Relaxed structures: WMo5

Films of WMo5 with (100) faces were cut to different thicknesses. Each has the bulk's composition, and bare surfaces. Indices refer to the conventional cell of the ordered crystal (C2/m). On the cubic axes of the simpler crystal in which Mo and W aren't told apart, (100) is of the type {211}. The in-plane lattice was held at the bulk's, and all atoms relaxed.

WMo5 (C2/m), relaxed in r2SCAN (VASP):
{"group": "C2/m", "cell": {"a": 9.467, "b": 4.469, "c": 5.467, "beta": 125.24}, "sites": [["Mo", "2c", 0, 0, 0.5], ["Mo", "4i", 0.1664, 0.5, 0.8339], ["Mo", "4i", 0.1669, 0.5, 0.334], ["W", "2a", 0, 0, 0]]}

WMo5 (C2/m), relaxed in PBEsol (VASP):
{"group": "C2/m", "cell": {"a": 9.406, "b": 4.434, "c": 5.431, "beta": 125.26}, "sites": [["Mo", "2c", 0, 0, 0.5], ["Mo", "4i", 0.1664, 0.5, 0.8338], ["Mo", "4i", 0.1669, 0.5, 0.334], ["W", "2a", 0, 0, 0]]}

The (100) surface of WMo5 (C2/m), 3.8 Å film, relaxed in r2SCAN (VASP):
6
Lattice="4.4684 0 0 0 5.4668 0 0 0 15.564" pbc="T T F"
Mo 0 1.749 6.664
Mo 0 4.465 6.69
Mo 2.234 0.001 7.782
W 2.234 2.734 7.782
Mo 0 1.003 8.874
Mo 0 3.72 8.9

The (100) surface of WMo5 (C2/m), 3.8 Å film, relaxed in PBEsol (VASP):
6
Lattice="4.4341 0 0 0 5.4307 0 0 0 15.564" pbc="T T F"
Mo 0 1.745 6.669
Mo 0 4.445 6.694
Mo 2.217 0.001 7.782
W 2.217 2.716 7.782
Mo 0 0.987 8.87
Mo 0 3.687 8.895

The (100) surface of WMo5 (C2/m), 7.7 Å film, relaxed in r2SCAN (VASP):
12
Lattice="4.4684 0 0 0 5.4668 0 0 0 19.4042" pbc="T T F"
Mo 0 1.806 6.64
Mo 0 4.516 6.661
Mo 2.234 5.46 7.743
W 2.234 2.729 7.751
Mo 0 0.95 9.046
Mo 0 3.676 9.056
Mo 2.234 4.526 10.348
Mo 2.234 1.785 10.359
W 0 0.007 11.653
Mo 0 2.742 11.661
Mo 2.234 3.686 12.743
Mo 2.234 0.929 12.764

The (100) surface of WMo5 (C2/m), 7.7 Å film, relaxed in PBEsol (VASP):
12
Lattice="4.4341 0 0 0 5.4307 0 0 0 19.4042" pbc="T T F"
Mo 0 1.787 6.663
Mo 0 4.486 6.683
W 2.217 2.714 7.761
Mo 2.217 5.428 7.753
Mo 0 0.939 9.053
Mo 0 3.647 9.063
Mo 2.217 4.501 10.341
Mo 2.217 1.778 10.351
W 0 0.003 11.643
Mo 0 2.72 11.651
Mo 2.217 0.93 12.741
Mo 2.217 3.662 12.721

The (100) surface of WMo5 (C2/m), 11.5 Å film, relaxed in r2SCAN (VASP):
18
Lattice="4.4684 0 0 0 5.4668 0 0 0 23.2445" pbc="T T F"
Mo 0 1.791 6.63
Mo 0 4.508 6.653
W 2.234 2.722 7.748
Mo 2.234 5.458 7.74
Mo 0 0.963 9.022
Mo 0 3.691 9.03
Mo 2.234 1.844 10.316
Mo 2.234 4.586 10.312
W 0 0.001 11.622
Mo 0 2.735 11.622
Mo 2.234 0.884 12.932
Mo 2.234 3.625 12.928
Mo 0 1.779 14.214
Mo 0 4.507 14.223
Mo 2.234 0.012 15.505
W 2.234 2.747 15.497
Mo 0 0.961 16.591
Mo 0 3.679 16.615

The (100) surface of WMo5 (C2/m), 11.5 Å film, relaxed in PBEsol (VASP):
18
Lattice="4.4341 0 0 0 5.4307 0 0 0 23.2445" pbc="T T F"
Mo 0 1.776 6.663
Mo 0 4.482 6.687
W 2.217 2.705 7.771
Mo 2.217 5.424 7.765
Mo 0 0.951 9.044
Mo 0 3.662 9.052
Mo 2.217 1.831 10.328
Mo 2.217 4.554 10.324
W 0 0.001 11.622
Mo 0 2.717 11.622
Mo 2.217 0.879 12.921
Mo 2.217 3.602 12.917
Mo 0 1.771 14.192
Mo 0 4.482 14.201
Mo 2.217 0.009 15.479
W 2.217 2.728 15.473
Mo 0 0.951 16.558
Mo 0 3.657 16.581

The (100) surface of WMo5 (C2/m), 15.4 Å film, relaxed in r2SCAN (VASP):
24
Lattice="4.4684 0 0 0 5.4668 0 0 0 27.0847" pbc="T T F"
Mo 0 1.78 6.632
Mo 0 4.492 6.655
W 2.234 2.708 7.728
Mo 2.234 5.441 7.723
Mo 0 0.955 9.016
Mo 0 3.681 9.026
Mo 2.234 1.83 10.308
Mo 2.234 4.57 10.302
W 0 0.002 11.632
Mo 0 2.736 11.634
Mo 2.234 0.901 12.901
Mo 2.234 3.639 12.898
Mo 0 1.835 14.184
Mo 0 4.565 14.187
Mo 2.234 0.001 15.451
W 2.234 2.735 15.452
Mo 0 0.907 16.777
Mo 0 3.634 16.783
Mo 2.234 1.782 18.069
Mo 2.234 4.522 18.059
W 0 0.028 19.357
Mo 0 2.762 19.362
Mo 2.234 3.711 20.43
Mo 2.234 0.957 20.452

The (100) surface of WMo5 (C2/m), 15.4 Å film, relaxed in PBEsol (VASP):
24
Lattice="4.4341 0 0 0 5.4307 0 0 0 27.0847" pbc="T T F"
Mo 0 1.764 6.676
Mo 0 4.466 6.699
W 2.217 2.693 7.764
Mo 2.217 5.41 7.759
Mo 0 0.944 9.048
Mo 0 3.654 9.057
Mo 2.217 1.819 10.328
Mo 2.217 4.541 10.323
W 0 0.004 11.643
Mo 0 2.719 11.644
Mo 2.217 0.895 12.904
Mo 2.217 3.615 12.901
Mo 0 1.824 14.181
Mo 0 4.535 14.184
Mo 2.217 0 15.44
W 2.217 2.715 15.442
Mo 0 0.899 16.756
Mo 0 3.609 16.762
Mo 2.217 1.774 18.037
Mo 2.217 4.495 18.028
W 0 0.026 19.321
Mo 0 2.74 19.326
Mo 2.217 0.954 20.409
Mo 2.217 3.683 20.386
